Triclinic Cu2CdSiSeSTe2 from first principles

This crystal was derived from Cu2CdSiS2Te2 (C2) by replacing 50% of the S by Se in an ordered pattern.

Our DFT code relaxed the cell in HSE06, with our DFT code's soft PAW datasets, plane waves to 420 eV, Gaussian smearing of 0.02 eV, and energies, forces and stresses corrected to twice the k-points along each axis by r2SCAN's change. A copy was also relaxed with r2SCAN (our DFT code) and the machine-learned potential MACE-MPA-0.

Computing times, on virtual CPUs of a shared AMD EPYC server
Method | k-points | One run
HSE06 (our DFT code) | 4×4×4 | 2.7 min on 2 CPUs
r2SCAN (our DFT code) | 5×5×5 | 3.7 min on 1 CPU
MS2 (GPAW) | 5×5×5 | not given
HLE17 (VASP) | 5×5×5 | not given
HISS (our DFT code) | 3×3×3 | 2.3 min on 1 CPU
MACE-MPA-0 | n/a | under 1 s on 1 CPU
One run is the wall time to compute the 8-atom cell from scratch, at fixed geometry with those k-points, plus any analysis of its bands, orbitals and charges, which differs between methods. Semilocal runs correct the energies, forces and stresses of HSE06 (our DFT code) and HISS (our DFT code) for a coarse k-mesh, and a single run's time leaves them out.

Spin-orbit coupling is left out of the properties listed below, though the crystal holds Te. The formation energy's elemental references include the S8 molecule.

The crystal is triclinic (P1). Its primitive cell in extended XYZ format, in Å:
8
Lattice="-2.7401 -2.9256 -5.6475 -2.7529 2.9712 -5.6652 5.8766 -0.0128 0.0272" pbc="T T T"
Si 0.239 -2.731 -5.591
Se -1.083 -1.543 -7.062
S 1.462 -1.563 -4.241
Cu 0.307 -0.082 -2.878
Cu 0.041 0.093 -8.526
Cd 3.113 -0.062 -5.589
Te 1.558 1.687 -7.153
Te -1.159 1.712 -4.08

Band gap (eV): HSE06 gives 1.50, r2SCAN gives 0.85
Formation energy (eV/atom): HSE06 gives −0.431, r2SCAN gives −0.374, MACE-MPA-0 gives −0.307
Volume per atom (Å³): HSE06 gives 24.45, r2SCAN gives 24.14, MACE-MPA-0 gives 25.07
Bulk modulus (GPa): MACE-MPA-0 gives 50

In HSE06 the gap is direct. The hybrid HISS in our DFT code disagrees on the band gap, giving 2.00 eV. Rev-vdW-DF2 in the program Quantum ESPRESSO disagrees on the band gap, giving 0.43 eV.

At 0 K, HSE06 finds no imaginary vibration at the zone centre.